Relaxed structures: Pd12CuSn3

One point defect at a time was put into Pd12CuSn3: Cu-on-Pd antisite (site 2 of 5); Pd vacancy (site 3 of 5); Cu-on-Sn antisite (site 2 of 2). The perfect cell has 32 atoms. Its lattice was held, and the atoms relaxed.

Pd12CuSn3 (P4/mmm), relaxed in r2SCAN:
{"group": "P4/mmm", "cell": {"a": 3.992, "c": 15.63}, "sites": [["Cu", "1c", 0.5, 0.5, 0], ["Pd", "1a", 0, 0, 0], ["Pd", "1b", 0, 0, 0.5], ["Pd", "2g", 0, 0, 0.2453], ["Pd", "4i", 0, 0.5, 0.1175], ["Pd", "4i", 0, 0.5, 0.3718], ["Sn", "1d", 0.5, 0.5, 0.5], ["Sn", "2h", 0.5, 0.5, 0.2414]]}

A neutral Cu-on-Pd antisite (site 2 of 5) in Pd12CuSn3 (P4/mmm), 32-atom cell, relaxed in r2SCAN:
{"group": "I4/mmm", "cell": {"a": 5.646, "c": 31.26}, "sites": [["Cu", "2a", 0, 0, 0], ["Cu", "4d", 0, 0.5, 0.25], ["Pd", "2b", 0, 0, 0.5], ["Pd", "4e", 0, 0, 0.1261], ["Pd", "4e", 0, 0, 0.2499], ["Pd", "4e", 0, 0, 0.3744], ["Pd", "16m", 0.2474, 0.2474, 0.0621], ["Pd", "16m", 0.2497, 0.2497, 0.3093], ["Sn", "4c", 0, 0.5, 0], ["Sn", "8g", 0, 0.5, 0.1292]]}

A neutral Cu-on-Pd antisite (site 2 of 5) in Pd12CuSn3 (P4/mmm), 32-atom cell, relaxed in PBEsol:
{"group": "I4/mmm", "cell": {"a": 5.596, "c": 31.147}, "sites": [["Cu", "2a", 0, 0, 0], ["Cu", "4d", 0, 0.5, 0.25], ["Pd", "2b", 0, 0, 0.5], ["Pd", "4e", 0, 0, 0.1262], ["Pd", "4e", 0, 0, 0.2499], ["Pd", "4e", 0, 0, 0.3742], ["Pd", "16m", 0.2477, 0.2477, 0.0622], ["Pd", "16m", 0.2497, 0.2497, 0.3091], ["Sn", "4c", 0, 0.5, 0], ["Sn", "8g", 0, 0.5, 0.129]]}

A neutral Pd vacancy (site 3 of 5) in Pd12CuSn3 (P4/mmm), 32-atom cell, relaxed in r2SCAN:
{"group": "I4mm", "cell": {"a": 5.646, "c": 31.26}, "sites": [["Cu", "4b", 0, 0.5, 0.0011], ["Pd", "2a", 0, 0, 0.0007], ["Pd", "2a", 0, 0, 0.2486], ["Pd", "2a", 0, 0, 0.3771], ["Pd", "2a", 0, 0, 0.5014], ["Pd", "2a", 0, 0, 0.6222], ["Pd", "2a", 0, 0, 0.7491], ["Pd", "2a", 0, 0, 0.8777], ["Pd", "8c", 0.2464, 0.2464, 0.0608], ["Pd", "8c", 0.2476, 0.2476, 0.1836], ["Pd", "8c", 0.2489, 0.2489, 0.4418], ["Pd", "8c", 0.25, 0.25, 0.8135], ["Sn", "4b", 0, 0.5, 0.1211], ["Sn", "4b", 0, 0.5, 0.2492], ["Sn", "4b", 0, 0.5, 0.3794]]}

A neutral Pd vacancy (site 3 of 5) in Pd12CuSn3 (P4/mmm), 32-atom cell, relaxed in PBEsol:
{"group": "I4mm", "cell": {"a": 5.596, "c": 31.147}, "sites": [["Cu", "4b", 0, 0.5, 0.001], ["Pd", "2a", 0, 0, 0.0006], ["Pd", "2a", 0, 0, 0.2488], ["Pd", "2a", 0, 0, 0.3771], ["Pd", "2a", 0, 0, 0.5012], ["Pd", "2a", 0, 0, 0.6223], ["Pd", "2a", 0, 0, 0.7493], ["Pd", "2a", 0, 0, 0.8777], ["Pd", "8c", 0.2468, 0.2468, 0.0604], ["Pd", "8c", 0.2478, 0.2478, 0.1839], ["Pd", "8c", 0.249, 0.249, 0.4419], ["Pd", "8c", 0.25, 0.25, 0.8136], ["Sn", "4b", 0, 0.5, 0.1212], ["Sn", "4b", 0, 0.5, 0.2491], ["Sn", "4b", 0, 0.5, 0.3792]]}

A neutral Cu-on-Sn antisite (site 2 of 2) in Pd12CuSn3 (P4/mmm), 32-atom cell, relaxed in r2SCAN:
{"group": "I4mm", "cell": {"a": 5.646, "c": 31.26}, "sites": [["Cu", "2a", 0, 0, 0.0014], ["Cu", "2a", 0, 0, 0.1212], ["Cu", "2a", 0, 0, 0.502], ["Pd", "4b", 0, 0.5, 0.0012], ["Pd", "4b", 0, 0.5, 0.122], ["Pd", "4b", 0, 0.5, 0.2488], ["Pd", "4b", 0, 0.5, 0.3778], ["Pd", "8c", 0.2478, 0.2478, 0.0602], ["Pd", "8c", 0.2485, 0.2485, 0.1842], ["Pd", "8c", 0.2498, 0.2498, 0.8135], ["Pd", "8c", 0.25, 0.25, 0.442], ["Sn", "2a", 0, 0, 0.2485], ["Sn", "2a", 0, 0, 0.3789], ["Sn", "2a", 0, 0, 0.6211], ["Sn", "2a", 0, 0, 0.7482], ["Sn", "2a", 0, 0, 0.879]]}

A neutral Cu-on-Sn antisite (site 2 of 2) in Pd12CuSn3 (P4/mmm), 32-atom cell, relaxed in PBEsol:
{"group": "I4mm", "cell": {"a": 5.596, "c": 31.147}, "sites": [["Cu", "2a", 0, 0, 0.0013], ["Cu", "2a", 0, 0, 0.1213], ["Cu", "2a", 0, 0, 0.502], ["Pd", "4b", 0, 0.5, 0.0013], ["Pd", "4b", 0, 0.5, 0.122], ["Pd", "4b", 0, 0.5, 0.2488], ["Pd", "4b", 0, 0.5, 0.3779], ["Pd", "8c", 0.2476, 0.2476, 0.0602], ["Pd", "8c", 0.2481, 0.2481, 0.1841], ["Pd", "8c", 0.2497, 0.2497, 0.8135], ["Pd", "8c", 0.2499, 0.2499, 0.4422], ["Sn", "2a", 0, 0, 0.2486], ["Sn", "2a", 0, 0, 0.3787], ["Sn", "2a", 0, 0, 0.6213], ["Sn", "2a", 0, 0, 0.7481], ["Sn", "2a", 0, 0, 0.8789]]}
